Computed properties of SrAgSn (P-62m)

This crystal was built from SrAgIn (P-62m) by replacing In by Sn.

Method
Structure relaxed by r2SCAN in our DFT code. Relaxed separately: PBEsol (our DFT code), the machine-learned potential PET-MAD-S 1.6 and vdW-DF2 (VASP).

Computing times, on virtual CPUs of a shared AMD EPYC server
Method | k-points | One run
r2SCAN (our DFT code) | 5×5×7 | 80 s on 1 CPU
PBEsol (our DFT code) | 5×5×7 | 46 s on 1 CPU
vdW-DF2 (VASP) | 5×5×7 | not given
r2SCAN+SOC (our DFT code) | 5×5×7 | 96 s on 2 CPUs
HSE06 (our DFT code) | 5×5×7 | 2.5 min on 8 CPUs
HSE12s (our DFT code) | 5×5×7 | 90 s on 8 CPUs
PET-MAD-S 1.6 | n/a | under 1 s on 1 CPU
One run is the wall time to compute the 9-atom cell from scratch, at fixed geometry with those k-points, plus any analysis of its bands, orbitals and charges, which differs between methods.

vdW-DF2 is the second nonlocal van der Waals functional, made for molecules. The density of states is a broadened average over interpolated bands, and can be 20% or more from the value at the Fermi level itself.

Structure
{"space_group": "P-62m (No. 189)", "abc_angstrom": [8.021, 8.021, 4.339], "angles": [90, 90, 120], "sites": [["Sr", "3f", 0, 0.5933, 0], ["Ag", "1a", 0, 0, 0], ["Ag", "2d", 0.3333, 0.6667, 0.5], ["Sn", "3g", 0, 0.2481, 0.5]]}

Properties
Formation energy (eV/atom): r2SCAN gives −0.456, PBEsol gives −0.476, PET-MAD-S 1.6 gives −0.475, vdW-DF2 gives −0.458
Volume per atom (Å³): r2SCAN gives 26.86, PBEsol gives 25.82, PET-MAD-S 1.6 gives 26.97, vdW-DF2 gives 30.35
Bulk modulus (GPa): r2SCAN gives 47, PBEsol gives 49, PET-MAD-S 1.6 gives 43
Density of states at E_F (states/eV per atom): r2SCAN gives 0.40, PBEsol gives 0.43, vdW-DF2 gives 0.49
Shear modulus (GPa): r2SCAN gives 25, PBEsol gives 27, PET-MAD-S 1.6 gives 20
Debye temperature from elasticity (K): r2SCAN gives 218, PBEsol gives 226, PET-MAD-S 1.6 gives 195
Highest phonon at Γ (cm⁻¹): PBEsol gives 148, PET-MAD-S 1.6 gives 136

It has no band gap in r2SCAN. It has none in HSE06 or HSE12s either.

Stability
At 0 K, PBEsol finds no imaginary vibration at the zone centre.